Ca6Mg3CdAl2 (I4mm)

Ca6Mg3CdAl2 was derived from Ca3Mg2Al (P4/mmm) by replacing 25% of the Mg by Cd in an ordered pattern.

Method
The DFT code relaxed the cell in r2SCAN, with the DFT code's soft PAW datasets, plane waves to 500 eV, Gaussian smearing of 0.1 eV. A copy was also relaxed with PBEsol and the machine-learned potential PET-MAD-S 1.6.

Computing times, on virtual CPUs of a shared AMD EPYC server
Method | k-points | One run
r2SCAN | 6×6×6 | 86 s on 1 CPU
PBEsol | 6×6×6 | 58 s on 1 CPU
r2SCAN+SOC | 6×6×6 | 1.9 min on 2 CPUs
PET-MAD-S 1.6 | n/a | under 1 s on 1 CPU
One run is the wall time to compute the 12-atom cell from scratch, at fixed geometry with those k-points, plus any analysis of its bands, orbitals and charges, which differs between methods.

The density of states is a broadened average over interpolated bands, and can be 20% or more from the value at the Fermi level itself.

Structure
data_Ca6Mg3CdAl2
_symmetry_space_group_name_H-M 'I4mm'
_symmetry_Int_Tables_number 107
_cell_length_a 5.386
_cell_length_b 5.386
_cell_length_c 23.673
_cell_angle_alpha 90
_cell_angle_beta 90
_cell_angle_gamma 90
loop_
_atom_site_label
_atom_site_fract_x
_atom_site_fract_y
_atom_site_fract_z
Cd1 0 0 0.0869
Mg1 0 0 0.5877
Mg2 0 0 0.4144
Mg3 0 0 0.9134
Al1 0 0 0.2498
Al2 0 0 0.748
Ca1 0 0.5 0.0034
Ca2 0 0.5 0.1714
Ca3 0 0.5 0.3252

Properties
Property | r2SCAN | PBEsol | PET-MAD-S 1.6
Formation energy (eV/atom) | −0.173 | −0.173 | −0.170
Volume per atom (Å³) | 28.61 | 27.62 | 28.82
Bulk modulus (GPa) | n/a | 32 | 29
Density of states within 0.4 eV of E_F (states/eV per atom) | 0.61 | 0.67 | n/a
Shear modulus (GPa) | n/a | 17 | 18
Debye temperature from elasticity (K) | n/a | 290 | 302

It has no band gap in r2SCAN.

Stability
At 0 K, r2SCAN finds no imaginary vibration at the zone centre.